Relaxed structures: RbTlO

Films of RbTlO were cut with (010) or (110) faces. Each has the bulk's composition, and bare surfaces. Indices refer to the conventional cell of the ordered crystal (C2/m). The in-plane lattice was held at the bulk's, and all atoms relaxed.

RbTlO (C2/m), relaxed in HSE06:
{"group": "C2/m", "cell": {"a": 13.655, "b": 3.706, "c": 6.48, "beta": 106.69}, "sites": [["O", "4i", 0.2498, 0.5, 0.2062], ["Rb", "4i", 0.1261, 0, 0.3458], ["Tl", "4i", 0.1456, 0.5, 0.8542]]}

The (010) surface of RbTlO (C2/m), 11.0 Å film, relaxed in HSE06:
36
Lattice="13.325 0.0201 0 -1.2384 6.36 0 0 0 22.1634" pbc="T T F"
Rb 8.154 1.694 6.335
Rb 3.932 4.686 6.335
Tl 1.852 1.693 6.443
Tl 10.235 4.687 6.443
O 3.425 0.223 6.776
O 8.661 6.157 6.776
Rb 11.325 1.541 8.257
O 2.87 2.921 8.25
O 9.217 3.459 8.25
Rb 0.761 4.839 8.257
Tl 4.612 1.355 8.378
Tl 7.474 5.025 8.378
Tl 1.624 1.806 10.087
Tl 10.463 4.574 10.087
O 3.377 0.315 10.235
Rb 7.991 1.81 10.164
Rb 4.096 4.57 10.164
O 8.71 6.065 10.235
O 2.667 2.875 11.928
O 9.42 3.505 11.928
Rb 11.377 1.4 11.999
Rb 0.709 4.98 11.999
Tl 4.419 1.384 12.077
Tl 7.667 4.996 12.077
Tl 1.431 1.835 13.786
Tl 10.656 4.545 13.786
O 3.173 0.269 13.913
Rb 8.043 1.669 13.907
Rb 4.043 4.711 13.907
O 8.913 6.111 13.913
O 2.618 2.967 15.388
O 9.469 3.413 15.388
Tl 4.192 1.497 15.72
Tl 7.895 4.883 15.72
Rb 11.214 1.516 15.828
Rb 0.872 4.864 15.828

The (010) surface of RbTlO (C2/m), 11.0 Å film, relaxed in PBEsol:
36
Lattice="13.0902 -0.0001 0 -1.2261 6.263 0 0 0 22.1634" pbc="T T F"
Rb 7.983 1.679 6.384
Rb 3.881 4.584 6.384
Tl 1.727 1.651 6.56
Tl 10.137 4.612 6.56
O 3.377 0.221 6.778
O 8.487 6.041 6.778
Rb 11.135 1.487 8.291
O 2.813 2.925 8.302
O 9.051 3.338 8.302
Rb 0.73 4.776 8.291
Tl 4.563 1.335 8.4
Tl 7.302 4.928 8.4
Tl 1.568 1.783 10.094
Tl 10.296 4.48 10.094
O 3.329 0.272 10.229
Rb 7.82 1.768 10.192
Rb 4.044 4.495 10.192
O 8.535 5.991 10.229
O 2.603 2.86 11.934
O 9.261 3.403 11.934
Rb 11.202 1.363 11.972
Rb 0.662 4.9 11.972
Tl 4.364 1.348 12.07
Tl 7.5 4.915 12.07
Tl 1.369 1.796 13.764
Tl 10.495 4.467 13.764
O 3.119 0.207 13.861
Rb 7.888 1.644 13.873
Rb 3.976 4.618 13.873
O 8.745 6.056 13.861
O 2.555 2.91 15.386
O 9.31 3.353 15.386
Tl 4.205 1.481 15.604
Tl 7.659 4.782 15.604
Rb 11.039 1.453 15.779
Rb 0.825 4.81 15.779

The (010) surface of RbTlO (C2/m), 11.0 Å film, relaxed in r2SCAN:
36
Lattice="13.2528 0.0267 0 -1.2285 6.3106 0 0 0 22.1634" pbc="T T F"
Rb 8.101 1.703 6.359
Rb 3.923 4.635 6.359
Tl 1.782 1.688 6.509
Tl 10.243 4.649 6.509
O 3.403 0.241 6.772
O 8.621 6.097 6.772
Rb 11.281 1.52 8.278
O 2.845 2.927 8.29
O 9.179 3.41 8.29
Rb 0.744 4.818 8.278
Tl 4.605 1.356 8.386
Tl 7.419 4.982 8.386
Tl 1.598 1.798 10.095
Tl 10.427 4.539 10.095
O 3.365 0.299 10.225
Rb 7.933 1.795 10.185
Rb 4.091 4.542 10.185
O 8.659 6.038 10.225
O 2.647 2.87 11.939
O 9.377 3.468 11.939
Rb 11.332 1.4 11.979
Rb 0.692 4.937 11.979
Tl 4.415 1.371 12.069
Tl 7.61 4.967 12.069
Tl 1.407 1.813 13.777
Tl 10.617 4.524 13.777
O 3.167 0.242 13.873
Rb 7.984 1.676 13.885
Rb 4.04 4.662 13.885
O 8.857 6.096 13.873
O 2.609 2.928 15.392
O 9.415 3.409 15.392
Tl 4.231 1.48 15.654
Tl 7.794 4.857 15.654
Rb 11.164 1.493 15.804
Rb 0.86 4.845 15.804

The (110) surface of RbTlO (C2/m), 10.6 Å film, relaxed in HSE06:
18
Lattice="6.4795 -0.0063 0 -1.9697 6.8011 0 0 0 22.6936" pbc="T T F"
Rb 2.506 5.387 6.297
Tl 5.116 2.805 7.055
O 0.386 4.102 7.117
Tl -0.492 5.799 8.367
O 4.123 4.398 8.482
Rb 1.844 2.754 8.962
Rb 2.751 6.28 10.047
O 0.348 4.81 10.549
Tl 5.008 3.406 10.704
Tl -0.501 6.46 11.989
O 4.158 5.056 12.145
Rb 1.756 3.586 12.646
Rb 4.633 0.311 13.732
O 0.383 5.468 14.211
Tl 4.998 4.067 14.326
Tl 1.361 0.26 15.639
O 4.121 5.764 15.576
Rb 2.001 4.479 16.396

The (110) surface of RbTlO (C2/m), 10.6 Å film, relaxed in PBEsol:
18
Lattice="6.3819 0 0 -1.9335 6.6795 0 0 0 22.6936" pbc="T T F"
Rb 2.515 5.273 6.387
O 0.392 3.975 7.146
Tl 5.048 2.634 7.204
Tl -0.473 5.687 8.399
O 4.023 4.289 8.562
Rb 1.806 2.673 9.035
Rb 2.727 6.196 10.059
O 0.385 4.723 10.542
Tl 4.922 3.319 10.718
Tl -0.474 6.378 11.976
O 4.063 4.974 12.152
Rb 1.721 3.501 12.635
Rb 4.576 0.344 13.659
O 0.426 5.407 14.131
Tl 4.921 4.009 14.295
Tl 1.334 0.383 15.49
O 4.057 5.722 15.548
Rb 1.933 4.423 16.307

The (110) surface of RbTlO (C2/m), 10.6 Å film, relaxed in r2SCAN:
18
Lattice="6.4291 -0.0065 0 -1.9546 6.7651 0 0 0 22.6936" pbc="T T F"
Rb 2.529 5.33 6.354
Tl 5.072 2.7 7.15
O 0.381 4.028 7.141
Tl -0.485 5.754 8.378
O 4.075 4.333 8.552
Rb 1.817 2.709 9.027
Rb 2.737 6.259 10.051
O 0.362 4.788 10.536
Tl 4.964 3.363 10.718
Tl -0.492 6.45 11.975
O 4.109 5.025 12.157
Rb 1.735 3.554 12.642
Rb 4.609 0.339 13.666
O 0.396 5.48 14.141
Tl 4.957 4.059 14.315
Tl 1.354 0.348 15.544
O 4.09 5.786 15.552
Rb 1.943 4.483 16.339
